Computed properties of WCoPtPd (Pmmm)

This crystal was derived from FeCoPtNi (Pmmm; itself made from CoFe by substitution) by replacing Ni by Pd, then replacing Fe by W.

Structure relaxed by r2SCAN in the program VASP. Relaxed separately: PBEsol (VASP) and the machine-learned potential PET-OMat-S.

Computing times, on virtual CPUs of a shared Intel Xeon server
Method | k-points | One run
r2SCAN (VASP) | 10×10×10 | not given
r2SCAN (GPAW) | 10×10×10 | 18 min on 8 CPUs
PBEsol (VASP) | 10×10×10 | not given
SCAN (VASP) | 10×10×10 | not given
PET-OMat-S | n/a | under 1 s on 1 CPU
One run is the wall time to compute the 4-atom cell from scratch, at fixed geometry with those k-points, plus any analysis of its bands, orbitals and charges, which differs between methods.

A machine-learned potential finds that this structure, once disturbed, distorts and gains at least 31 meV per atom. r2SCAN tends to overstate a metal's moments. The Fermi velocity is from interpolated bands, which at times puts it 10 to 20% too low. The density of states is a broadened average over interpolated bands, and can be 20% or more from the value at the Fermi level itself. The spins were started parallel, and another order may lie lower.

Property | r2SCAN | PBEsol | PET-OMat-S
Formation energy (eV/atom) | 0.116 | 0.023 | 0.029
Spin moment per atom (μB) | 0.49 | 0.08 | n/a
Volume per atom (Å³) | 14.19 | 13.72 | 14.25
Bulk modulus (GPa) | n/a | n/a | 241
Density of states at E_F (states/eV per atom) | 1.07 | 1.41 | n/a
Mean Fermi velocity (10⁵ m/s) | 2.8 | 2.4 | n/a

It has no band gap in r2SCAN, and the states at the Fermi level are mainly W d and Co d. The force field EAM has no result, as it relaxes the crystal to another structure.

At 0 K, PET-OMat-S finds it unstable, with imaginary vibration in a supercell of 32 atoms (down to 65i cm⁻¹). In r2SCAN it is unstable against its elements.

The crystal is orthorhombic (Pmmm). Its primitive cell in JSON:
{"lattice_angstrom": [[3.86, 0.0, 0.0], [0.0, 3.9177, 0.0], [0.0, 0.0, 3.7541]], "species": ["W", "Co", "Pd", "Pt"], "fractional": [[0.0, 0.5, 0.5], [0.5, 0.5, 0.0], [0.5, 0.0, 0.5], [0.0, 0.0, 0.0]]}